Relaxed structures: NaCuHgSnSe4

In NaCuHgSnSe4, every Hg atom was replaced by Mg or Zn. Each began in the structure of NaCuHgSnSe4, and the atoms and the lattice relaxed within its symmetry.

NaCuHgSnSe4 (I-4), relaxed in SOGGA (VASP):
{"group": "I-4", "cell": {"a": 5.798, "c": 12.699}, "sites": [["Cu", "2d", 0, 0.5, 0.75], ["Hg", "2b", 0, 0, 0.5], ["Na", "2a", 0, 0, 0], ["Se", "8g", 0.2292, 0.7438, 0.6399], ["Sn", "2c", 0, 0.5, 0.25]]}

NaCuHgSnSe4 (I-4), relaxed in HISS (our DFT code):
{"group": "I-4", "cell": {"a": 5.911, "c": 12.48}, "sites": [["Cu", "2d", 0, 0.5, 0.75], ["Hg", "2b", 0, 0, 0.5], ["Na", "2a", 0, 0, 0], ["Se", "8g", 0.2376, 0.2455, 0.639], ["Sn", "2c", 0, 0.5, 0.25]]}

NaCuHgSnSe4 (I-4), relaxed in vdW-DF-C09 (SIESTA):
{"group": "I-4", "cell": {"a": 5.874, "c": 12.865}, "sites": [["Cu", "2d", 0, 0.5, 0.75], ["Hg", "2b", 0, 0, 0.5], ["Na", "2a", 0, 0, 0], ["Se", "8g", 0.2339, 0.7412, 0.6376], ["Sn", "2c", 0, 0.5, 0.25]]}

NaCuMgSnSe4 (I-4), relaxed in PBEsol (our DFT code):
{"group": "I-4", "cell": {"a": 5.87, "c": 12.205}, "sites": [["Cu", "2d", 0, 0.5, 0.75], ["Mg", "2b", 0, 0, 0.5], ["Na", "2a", 0, 0, 0], ["Se", "8g", 0.2256, 0.7515, 0.6364], ["Sn", "2c", 0, 0.5, 0.25]]}

NaCuMgSnSe4 (I-4), relaxed in HSE06 (our DFT code):
{"group": "I-4", "cell": {"a": 5.964, "c": 12.132}, "sites": [["Cu", "2d", 0, 0.5, 0.75], ["Mg", "2b", 0, 0, 0.5], ["Na", "2a", 0, 0, 0], ["Se", "8g", 0.2322, 0.7603, 0.6355], ["Sn", "2c", 0, 0.5, 0.25]]}

NaCuMgSnSe4 (I-4), relaxed in HISS (our DFT code):
{"group": "I-4", "cell": {"a": 5.936, "c": 12.104}, "sites": [["Cu", "2d", 0, 0.5, 0.75], ["Mg", "2b", 0, 0, 0.5], ["Na", "2a", 0, 0, 0], ["Se", "8g", 0.2337, 0.762, 0.6358], ["Sn", "2c", 0, 0.5, 0.25]]}

NaCuMgSnSe4 (I-4), relaxed in vdW-DF-C09 (SIESTA):
{"group": "I-4", "cell": {"a": 5.949, "c": 12.239}, "sites": [["Cu", "2d", 0, 0.5, 0.75], ["Mg", "2b", 0, 0, 0.5], ["Na", "2a", 0, 0, 0], ["Se", "8g", 0.2287, 0.2495, 0.6337], ["Sn", "2c", 0, 0.5, 0.25]]}

NaCuZnSnSe4 (I-4), relaxed in PBEsol (our DFT code):
{"group": "I-4", "cell": {"a": 5.894, "c": 11.62}, "sites": [["Cu", "2d", 0, 0.5, 0.75], ["Na", "2a", 0, 0, 0], ["Se", "8g", 0.2164, 0.7594, 0.6319], ["Sn", "2c", 0, 0.5, 0.25], ["Zn", "2b", 0, 0, 0.5]]}

NaCuZnSnSe4 (I-4), relaxed in SOGGA (VASP):
{"group": "I-4", "cell": {"a": 5.877, "c": 11.595}, "sites": [["Cu", "2d", 0, 0.5, 0.75], ["Na", "2a", 0, 0, 0], ["Se", "8g", 0.2162, 0.7595, 0.6321], ["Sn", "2c", 0, 0.5, 0.25], ["Zn", "2b", 0, 0, 0.5]]}

NaCuZnSnSe4 (I-4), relaxed in HSE06 (our DFT code):
{"group": "I-4", "cell": {"a": 5.974, "c": 11.68}, "sites": [["Cu", "2d", 0, 0.5, 0.75], ["Na", "2a", 0, 0, 0], ["Se", "8g", 0.2246, 0.2338, 0.632], ["Sn", "2c", 0, 0.5, 0.25], ["Zn", "2b", 0, 0, 0.5]]}

NaCuZnSnSe4 (I-4), relaxed in HISS (our DFT code):
{"group": "I-4", "cell": {"a": 5.951, "c": 11.59}, "sites": [["Cu", "2d", 0, 0.5, 0.75], ["Na", "2a", 0, 0, 0], ["Se", "8g", 0.2258, 0.2315, 0.6319], ["Sn", "2c", 0, 0.5, 0.25], ["Zn", "2b", 0, 0, 0.5]]}

NaCuZnSnSe4 (I-4), relaxed in vdW-DF-C09 (SIESTA):
{"group": "I-4", "cell": {"a": 5.967, "c": 11.735}, "sites": [["Cu", "2d", 0, 0.5, 0.75], ["Na", "2a", 0, 0, 0], ["Se", "8g", 0.2211, 0.2433, 0.6299], ["Sn", "2c", 0, 0.5, 0.25], ["Zn", "2b", 0, 0, 0.5]]}
